Relaxed structures: Ga3AsSb2

Shear strain was applied to Ga3AsSb2 between [010] and [001]. The strain is the decrease of the right angle between them, in hundredths of a radian. Indices refer to the conventional cell of the ordered crystal (Imm2). On the cubic axes of the simpler crystal in which As and Sb aren't told apart, [001] is of the type <100> and [010] is of the type <110>. Only the atoms relaxed in the strained cells.

Ga3AsSb2 (Imm2), +1.8% shear strain between [010] and [001], relaxed in r2SCAN (VASP):
{"group": "Cm", "cell": {"a": 13.921, "b": 4.232, "c": 5.971, "beta": 114.36}, "sites": [["As", "2a", 0.4995, 0, 0.7505], ["Ga", "2a", 0.0004, 0, 0.9788], ["Ga", "2a", 0.1584, 0.5, 0.6692], ["Ga", "2a", 0.3429, 0, 0.354], ["Sb", "2a", 0.1649, 0, 0.4139], ["Sb", "2a", 0.3338, 0.5, 0.0836]]}

Ga3AsSb2 (Imm2), +1.8% shear strain between [010] and [001], relaxed in PBEsol (GPAW):
{"group": "Cm", "cell": {"a": 13.909, "b": 4.228, "c": 5.965, "beta": 114.36}, "sites": [["As", "2a", 0.4995, 0, 0.7511], ["Ga", "2a", 0.0004, 0, 0.9801], ["Ga", "2a", 0.159, 0.5, 0.669], ["Ga", "2a", 0.3425, 0, 0.3529], ["Sb", "2a", 0.165, 0, 0.4137], ["Sb", "2a", 0.3337, 0.5, 0.0833]]}

Ga3AsSb2 (Imm2), +3.6% shear strain between [010] and [001], relaxed in r2SCAN (VASP):
{"group": "Cm", "cell": {"a": 13.825, "b": 4.232, "c": 5.972, "beta": 113.51}, "sites": [["As", "2a", 0.499, 0, 0.7501], ["Ga", "2a", 0.0008, 0, 0.9791], ["Ga", "2a", 0.1591, 0.5, 0.6696], ["Ga", "2a", 0.3436, 0, 0.3548], ["Sb", "2a", 0.1643, 0, 0.413], ["Sb", "2a", 0.3332, 0.5, 0.0835]]}

Ga3AsSb2 (Imm2), +3.6% shear strain between [010] and [001], relaxed in PBEsol (GPAW):
{"group": "Cm", "cell": {"a": 13.812, "b": 4.228, "c": 5.966, "beta": 113.51}, "sites": [["As", "2a", 0.4989, 0, 0.7507], ["Ga", "2a", 0.0009, 0, 0.9804], ["Ga", "2a", 0.1597, 0.5, 0.6694], ["Ga", "2a", 0.3432, 0, 0.3537], ["Sb", "2a", 0.1643, 0, 0.4127], ["Sb", "2a", 0.333, 0.5, 0.0832]]}

Ga3AsSb2 (Imm2), +5.4% shear strain between [010] and [001], relaxed in r2SCAN (VASP):
{"group": "Cm", "cell": {"a": 13.729, "b": 4.232, "c": 5.973, "beta": 112.66}, "sites": [["As", "2a", 0.4986, 0, 0.7498], ["Ga", "2a", 0.0012, 0, 0.9792], ["Ga", "2a", 0.1598, 0.5, 0.6699], ["Ga", "2a", 0.3442, 0, 0.3555], ["Sb", "2a", 0.1637, 0, 0.4122], ["Sb", "2a", 0.3326, 0.5, 0.0834]]}

Ga3AsSb2 (Imm2), +5.4% shear strain between [010] and [001], relaxed in PBEsol (GPAW):
{"group": "Cm", "cell": {"a": 13.716, "b": 4.228, "c": 5.967, "beta": 112.65}, "sites": [["As", "2a", 0.4984, 0, 0.7503], ["Ga", "2a", 0.0013, 0, 0.9806], ["Ga", "2a", 0.1604, 0.5, 0.6697], ["Ga", "2a", 0.3439, 0, 0.3544], ["Sb", "2a", 0.1636, 0, 0.4118], ["Sb", "2a", 0.3323, 0.5, 0.0831]]}
